Relaxed structures: Sc4Y3N7

One point defect at a time was put into Sc4Y3N7: Y vacancy (site 1 of 2); Y vacancy (site 2 of 2); F interstitial. The perfect cell has 42 atoms. Its lattice was held, and the atoms relaxed.

Sc4Y3N7 (C2/m), relaxed in r2SCAN+rVV10:
{"group": "C2/m", "cell": {"a": 10.942, "b": 3.309, "c": 9.9, "beta": 95.44}, "sites": [["N", "2a", 0, 0, 0], ["N", "4i", 0.0647, 0.5, 0.271], ["N", "4i", 0.1425, 0, 0.5792], ["N", "4i", 0.2133, 0.5, 0.8669], ["Sc", "4i", 0.07, 0, 0.7958], ["Sc", "4i", 0.1423, 0.5, 0.0657], ["Y", "2d", 0, 0.5, 0.5], ["Y", "4i", 0.2142, 0, 0.3475]]}

A neutral Y vacancy (site 1 of 2) in Sc4Y3N7 (C2/m), 42-atom cell, spin-polarized, relaxed in r2SCAN:
41
Lattice="5.4834 -4.9745 0.0157 -5.4834 -4.9745 -0.0157 0.9687 0 -9.8743" pbc="T T T"
N 0.985 -6.616 -9.844
N 0.985 -3.333 -9.844
Sc 2.473 -8.272 -9.225
Sc 2.448 -4.975 -9.2
Sc 2.473 -1.677 -9.225
N 3.985 -6.653 -8.552
N -1.495 -4.975 -8.565
N 3.985 -3.296 -8.552
Sc -0.005 -6.649 -7.868
Sc 5.481 -4.975 -7.865
Sc -0.005 -3.3 -7.868
N 1.43 -8.283 -7.218
N 1.41 -4.975 -7.168
N 1.43 -1.666 -7.218
Y 2.965 -6.625 -6.4
Y -2.51 -4.975 -6.432
Y 2.965 -3.324 -6.4
N 4.555 -4.975 -5.933
N -1.024 -6.641 -5.707
N -1.024 -3.308 -5.707
Y 0.404 -8.342 -4.891
Y 0.521 -4.975 -4.888
Y 0.404 -1.607 -4.891
N 1.861 -6.735 -4.194
N 1.861 -3.214 -4.194
N -3.526 -4.975 -4.15
Y -2.013 -6.696 -3.431
Y -2.013 -3.253 -3.431
N -0.436 -4.975 -2.672
N -0.343 -8.199 -2.612
N -0.343 -1.75 -2.612
Sc -4.571 -4.975 -2.065
Sc 1.013 -6.594 -2.032
Sc 1.013 -3.355 -2.032
N -2.974 -6.656 -1.317
N -2.974 -3.293 -1.317
N 2.447 -4.975 -1.206
Sc -1.498 -8.33 -0.724
Sc -1.494 -4.975 -0.661
Sc -1.498 -1.619 -0.724
N 5.486 -4.975 -0.024

A neutral Y vacancy (site 1 of 2) in Sc4Y3N7 (C2/m), 42-atom cell, spin-polarized, relaxed in PBEsol:
41
Lattice="5.4415 -4.9375 0.0146 -5.4415 -4.9375 -0.0146 0.9631 0 -9.7978" pbc="T T T"
N 0.977 -6.568 -9.77
N 0.977 -3.307 -9.77
Sc 2.45 -8.211 -9.146
Sc 2.429 -4.938 -9.128
Sc 2.45 -1.664 -9.146
N 3.954 -6.605 -8.487
N -1.485 -4.938 -8.497
N 3.954 -3.27 -8.487
Sc -0.013 -6.597 -7.802
Sc 5.433 -4.938 -7.802
Sc -0.013 -3.278 -7.802
N 1.419 -8.222 -7.167
N 1.419 -1.653 -7.167
N 1.394 -4.938 -7.109
Y -2.495 -4.938 -6.377
Y 2.935 -6.576 -6.342
Y 2.935 -3.299 -6.342
N 4.521 -4.938 -5.901
N -1.014 -6.59 -5.668
N -1.014 -3.285 -5.668
Y 0.404 -8.279 -4.85
Y 0.524 -4.938 -4.845
Y 0.404 -1.596 -4.85
N 1.854 -6.691 -4.174
N 1.854 -3.184 -4.174
N -3.493 -4.938 -4.115
Y -1.993 -6.647 -3.408
Y -1.993 -3.228 -3.408
N -0.426 -4.938 -2.655
N -0.334 -8.14 -2.59
N -0.334 -1.735 -2.59
Sc 1.014 -6.545 -2.017
Sc -4.521 -4.938 -2.042
Sc 1.014 -3.33 -2.017
N -2.95 -6.606 -1.308
N -2.95 -3.269 -1.308
N 2.429 -4.938 -1.195
Sc -1.488 -8.269 -0.715
Sc -1.482 -4.938 -0.657
Sc -1.488 -1.606 -0.715
N 5.443 -4.938 -0.028

A neutral Y vacancy (site 1 of 2) in Sc4Y3N7 (C2/m), 42-atom cell, spin-polarized, relaxed in r2SCAN+rVV10:
41
Lattice="5.4711 -4.9635 0.0154 -5.4711 -4.9635 -0.0154 0.9671 0 -9.8529" pbc="T T T"
N 0.982 -6.602 -9.824
N 0.982 -3.325 -9.824
Sc 2.466 -8.255 -9.203
Sc 2.442 -4.963 -9.179
Sc 2.466 -1.672 -9.203
N 3.975 -6.636 -8.534
N -1.493 -4.963 -8.545
N 3.975 -3.291 -8.534
Sc -0.009 -6.633 -7.848
Sc 5.465 -4.963 -7.848
Sc -0.009 -3.294 -7.848
N 1.424 -8.265 -7.201
N 1.404 -4.963 -7.153
N 1.424 -1.662 -7.201
Y 2.956 -6.61 -6.384
Y -2.507 -4.963 -6.416
Y 2.956 -3.317 -6.384
N 4.543 -4.963 -5.917
N -1.021 -6.626 -5.697
N -1.021 -3.301 -5.697
Y 0.403 -8.324 -4.88
Y 0.52 -4.963 -4.878
Y 0.403 -1.603 -4.88
N 1.86 -6.718 -4.184
N 1.86 -3.209 -4.184
N -3.514 -4.963 -4.142
Y -2.004 -6.681 -3.425
Y -2.004 -3.246 -3.425
N -0.433 -4.963 -2.667
N -0.341 -8.183 -2.608
N -0.341 -1.744 -2.608
Sc -4.554 -4.963 -2.059
Sc 1.016 -6.579 -2.029
Sc 1.016 -3.348 -2.029
N -2.967 -6.64 -1.315
N -2.967 -3.287 -1.315
N 2.444 -4.963 -1.208
Sc -1.492 -8.311 -0.723
Sc -1.489 -4.963 -0.661
Sc -1.492 -1.616 -0.723
N 0.003 0 -0.038

A neutral Y vacancy (site 2 of 2) in Sc4Y3N7 (C2/m), 42-atom cell, spin-polarized, relaxed in r2SCAN:
{"group": "C2/m", "cell": {"a": 10.967, "b": 9.949, "c": 9.922, "beta": 95.44}, "sites": [["N", "2a", 0, 0, 0], ["N", "4g", 0, 0.33, 0], ["N", "4i", 0.0645, 0.5, 0.2532], ["N", "4i", 0.1441, 0, 0.5784], ["N", "4i", 0.2137, 0.5, 0.8644], ["N", "8j", 0.0626, 0.167, 0.2715], ["N", "8j", 0.1511, 0.3226, 0.5879], ["N", "8j", 0.2148, 0.1657, 0.868], ["Sc", "4i", 0.071, 0, 0.7937], ["Sc", "4i", 0.1423, 0.5, 0.0637], ["Sc", "8j", 0.0725, 0.3336, 0.7918], ["Sc", "8j", 0.1413, 0.1678, 0.066], ["Y", "4h", 0, 0.1723, 0.5], ["Y", "4i", 0.2192, 0, 0.3515], ["Y", "8j", 0.2064, 0.3382, 0.3512]]}

A neutral Y vacancy (site 2 of 2) in Sc4Y3N7 (C2/m), 42-atom cell, spin-polarized, relaxed in PBEsol:
{"group": "C2/m", "cell": {"a": 10.883, "b": 9.875, "c": 9.845, "beta": 95.46}, "sites": [["N", "2a", 0, 0, 0], ["N", "4g", 0, 0.3301, 0], ["N", "4i", 0.0642, 0.5, 0.253], ["N", "4i", 0.144, 0, 0.5781], ["N", "4i", 0.2141, 0.5, 0.8641], ["N", "8j", 0.0623, 0.1669, 0.2716], ["N", "8j", 0.1513, 0.3225, 0.5884], ["N", "8j", 0.215, 0.1657, 0.8679], ["Sc", "4i", 0.0717, 0, 0.7938], ["Sc", "4i", 0.1421, 0.5, 0.0641], ["Sc", "8j", 0.0733, 0.3336, 0.7919], ["Sc", "8j", 0.1412, 0.1677, 0.0662], ["Y", "4h", 0, 0.1722, 0.5], ["Y", "4i", 0.2185, 0, 0.3517], ["Y", "8j", 0.2059, 0.3381, 0.3514]]}

A neutral Y vacancy (site 2 of 2) in Sc4Y3N7 (C2/m), 42-atom cell, spin-polarized, relaxed in r2SCAN+rVV10:
{"group": "C2/m", "cell": {"a": 10.942, "b": 9.927, "c": 9.9, "beta": 95.44}, "sites": [["N", "2a", 0, 0, 0], ["N", "4g", 0, 0.3301, 0], ["N", "4i", 0.0641, 0.5, 0.2536], ["N", "4i", 0.144, 0, 0.5785], ["N", "4i", 0.214, 0.5, 0.8645], ["N", "8j", 0.0625, 0.167, 0.2716], ["N", "8j", 0.1511, 0.3228, 0.5877], ["N", "8j", 0.215, 0.1657, 0.8678], ["Sc", "4i", 0.0715, 0, 0.7936], ["Sc", "4i", 0.1421, 0.5, 0.0638], ["Sc", "8j", 0.0729, 0.3336, 0.7917], ["Sc", "8j", 0.1412, 0.1678, 0.0661], ["Y", "4h", 0, 0.1722, 0.5], ["Y", "4i", 0.2188, 0, 0.3515], ["Y", "8j", 0.206, 0.3383, 0.3514]]}

A neutral F interstitial in Sc4Y3N7 (C2/m), 42-atom cell, relaxed in r2SCAN:
43
Lattice="5.4834 -4.9745 0.0157 -5.4834 -4.9745 -0.0157 0.9687 0 -9.8743" pbc="T T T"
N 0.99 -9.918 -9.864
N 0.951 -6.633 -9.859
N 0.99 -3.347 -9.864
Sc 2.462 -8.298 -9.234
Sc 2.462 -4.967 -9.234
Sc 2.487 -1.658 -9.203
N 3.994 -6.633 -8.562
N -1.504 -5.003 -8.593
N 3.979 -3.288 -8.577
Sc 0.017 -6.633 -7.864
Sc 0.016 -3.342 -7.861
Sc 5.5 -4.949 -7.845
N 1.463 -8.252 -7.213
N 1.463 -5.013 -7.213
N 1.444 -1.658 -7.217
Y 3.011 -6.633 -6.516
Y -2.478 -4.97 -6.47
Y 3.005 -3.321 -6.454
N -0.891 -3.456 -5.953
N 4.593 -4.835 -5.938
N -1.014 -6.633 -5.735
Y 0.529 -1.658 -4.991
Y 0.471 -8.286 -4.942
Y 0.471 -4.979 -4.942
F 3.93 -6.633 -4.55
N -3.506 -4.978 -4.181
N 1.977 -3.313 -4.165
N 1.681 -6.633 -3.971
Y -2.01 -6.633 -3.439
Y -2.065 -3.345 -3.36
Y 3.419 -4.946 -3.344
N -0.509 -8.329 -2.656
N -0.509 -4.937 -2.656
N -0.357 -1.658 -2.473
Sc 0.932 -6.633 -2.019
Sc -4.548 -5.01 -1.997
Sc 0.936 -3.281 -1.982
N -2.995 -6.633 -1.322
N 2.466 -4.976 -1.287
N -3.018 -3.315 -1.303
Sc -1.5 -8.277 -0.643
Sc -1.5 -4.989 -0.643
Sc -1.48 -1.658 -0.623

A neutral F interstitial in Sc4Y3N7 (C2/m), 42-atom cell, relaxed in PBEsol:
43
Lattice="5.4415 -4.9375 0.0146 -5.4415 -4.9375 -0.0146 0.9631 0 -9.7978" pbc="T T T"
N 0.983 -9.846 -9.79
N 0.945 -6.583 -9.781
N 0.983 -3.321 -9.79
Sc 2.442 -8.238 -9.159
Sc 2.442 -4.929 -9.159
Sc 2.464 -1.646 -9.13
N 3.961 -6.583 -8.496
N -1.495 -4.964 -8.523
N 3.946 -3.265 -8.509
Sc 0.006 -6.583 -7.802
Sc 5.45 -4.915 -7.787
Sc 0.009 -3.315 -7.801
N 1.444 -8.194 -7.156
N 1.444 -4.973 -7.156
N 1.429 -1.646 -7.163
Y 2.974 -6.583 -6.464
Y -2.467 -4.933 -6.414
Y 2.975 -3.296 -6.399
N 4.554 -4.799 -5.887
N -0.887 -3.43 -5.902
N -1.006 -6.583 -5.689
Y 0.47 -8.226 -4.903
Y 0.47 -4.941 -4.903
Y 0.528 -1.646 -4.949
F 3.897 -6.583 -4.521
N -3.476 -4.942 -4.146
N 1.966 -3.287 -4.131
N 1.675 -6.583 -3.944
Y -1.984 -6.583 -3.412
Y 3.403 -4.905 -3.322
Y -2.038 -3.324 -3.337
N -0.495 -8.264 -2.635
N -0.495 -4.903 -2.635
N -0.348 -1.646 -2.464
Sc 0.937 -6.583 -1.998
Sc -4.501 -4.971 -1.985
Sc 0.941 -3.258 -1.97
N -2.968 -6.583 -1.313
N 2.451 -4.939 -1.278
N -2.991 -3.291 -1.293
Sc -1.485 -8.216 -0.64
Sc -1.485 -4.951 -0.64
Sc -1.468 -1.646 -0.623

A neutral F interstitial in Sc4Y3N7 (C2/m), 42-atom cell, relaxed in r2SCAN+rVV10:
43
Lattice="5.4711 -4.9635 0.0154 -5.4711 -4.9635 -0.0154 0.9671 0 -9.8529" pbc="T T T"
N 0.988 -9.898 -9.843
N 0.95 -6.618 -9.838
N 0.988 -3.338 -9.843
Sc 2.456 -8.279 -9.213
Sc 2.456 -4.957 -9.213
Sc 2.479 -1.654 -9.184
N -1.502 -4.99 -8.573
N 3.969 -3.282 -8.558
N 3.983 -6.618 -8.542
Sc 0.011 -6.618 -7.846
Sc 5.483 -4.939 -7.828
Sc 0.012 -3.334 -7.844
N 1.455 -8.235 -7.196
N 1.455 -5.001 -7.196
N 1.437 -1.654 -7.201
Y 2.998 -6.618 -6.497
Y -2.477 -4.959 -6.453
Y 2.994 -3.313 -6.438
N 4.579 -4.824 -5.92
N -0.892 -3.448 -5.936
N -1.013 -6.618 -5.722
Y 0.528 -1.654 -4.977
Y 0.471 -8.268 -4.931
Y 0.471 -4.968 -4.931
F 3.922 -6.618 -4.542
N -3.497 -4.967 -4.17
N 1.974 -3.305 -4.154
N 1.682 -6.618 -3.967
Y -2 -6.618 -3.432
Y -2.054 -3.338 -3.356
Y 3.417 -4.934 -3.341
N -0.502 -8.309 -2.651
N -0.502 -4.927 -2.651
N -0.353 -1.654 -2.473
Sc 0.936 -6.618 -2.014
Sc -4.531 -4.997 -1.996
Sc 0.94 -3.275 -1.98
N -2.986 -6.618 -1.32
N 2.462 -4.965 -1.286
N -3.009 -3.307 -1.301
Sc -1.495 -8.259 -0.643
Sc -1.495 -4.977 -0.643
Sc -1.475 -1.654 -0.625
